Computed properties of Cs5RbCl5Br (Pmmm)

The starting structure is that of CsCl (Fm-3m), with 1/6 of the Cl replaced by Br and 1/6 of the Cs replaced by Rb in one ordered arrangement.

Method
We optimised the atoms and lattice with plane-wave PBE in our DFT code, keeping the symmetry. We then ran the hybrid HSE06@PBE (GPAW) and r2SCAN+rVV10 (our DFT code) on the result. For comparison we relaxed it with the machine-learned potential PET-OMAD-S.

The formation energy's elemental references include the Br2 molecule.

Properties
Property | Method and value
Band gap (eV) | PBE gives 4.53, HSE06@PBE gives 5.67, r2SCAN+rVV10 gives 4.95
Formation energy (eV/atom) | PBE gives −1.983, PET-OMAD-S gives −1.979
Volume per atom (Å³) | PBE gives 44.19, PET-OMAD-S gives 40.82
Mean static permittivity | PBE gives 6.6
Bulk modulus (GPa) | PBE gives 12, PET-OMAD-S gives 14
Harmonic-mean electron mass (m_e) | PBE gives 0.421, r2SCAN+rVV10 gives 0.421
Mean electronic permittivity | PBE gives 2.38
Shear modulus (GPa) | PBE gives 6, PET-OMAD-S gives 7

In PBE the gap is direct; the valence edge is mainly Br p.

Stability
At 0 K, PBE finds no imaginary vibration at the zone centre.

Structure
The crystal is orthorhombic (Pmmm). Its primitive cell in POSCAR format:
Cs5RbCl5Br
1.0
5.0001 0 0
0 7.0606 0
0 0 15.0218
Cl Br Rb Cs
5 1 1 5
Direct
0 0.5 0
0.5 0 0.1642
0 0.5 0.34
0 0.5 0.66
0.5 0 0.8358
0.5 0 0.5
0.5 0.5 0.5
0 0 0
0.5 0.5 0.1693
0 0 0.3279
0 0 0.6721
0.5 0.5 0.8307

Rb has 2 Br at 3.53 and 4 Cl at 3.47 Å.

Computing times, on virtual CPUs of a shared Intel Xeon (Granite Rapids) server
Method | k-points | One run
PBE (our DFT code) | 5×4×2 | 1.9 min on 1 CPU
r2SCAN+rVV10 (our DFT code) | 5×4×2 | 2.3 min on 2 CPUs
HSE06@PBE (GPAW) | 3×2×1 | not given
PET-OMAD-S | n/a | under 1 s on 1 CPU
One run is the wall time to compute the 12-atom cell from scratch, at fixed geometry with those k-points, plus any analysis of its bands, orbitals and charges, which differs between methods.